Relaxed structures: CsW2O6

In CsW2O6, every O atom was replaced by N, S or Se. Each began in the structure of CsW2O6, and the atoms and the lattice relaxed within its symmetry.

CsW2N6 (Fd-3m), unstable to distortion according to a learned potential, relaxed in PBE (GPAW):
{"group": "Fd-3m", "origin": 2, "cell": {"a": 10.731}, "sites": [["Cs", "8b", 0.125, 0.125, 0.625], ["N", "48f", 0.0537, 0.375, 0.375], ["W", "16c", 0, 0, 0]]}

CsW2Se6 (Fd-3m), unstable to distortion according to a learned potential, relaxed in PBE (GPAW):
{"group": "Fd-3m", "origin": 2, "cell": {"a": 13.272}, "sites": [["Cs", "8b", 0.125, 0.125, 0.625], ["Se", "48f", 0.0669, 0.375, 0.375], ["W", "16c", 0, 0, 0]]}

CsW2N6 (Fd-3m), held on the lattice of CsW2O6, relaxed in PBE (GPAW):
{"group": "Fd-3m", "origin": 2, "cell": {"a": 10.427}, "sites": [["Cs", "8b", 0.125, 0.125, 0.625], ["N", "48f", 0.0621, 0.375, 0.375], ["W", "16c", 0, 0, 0]]}
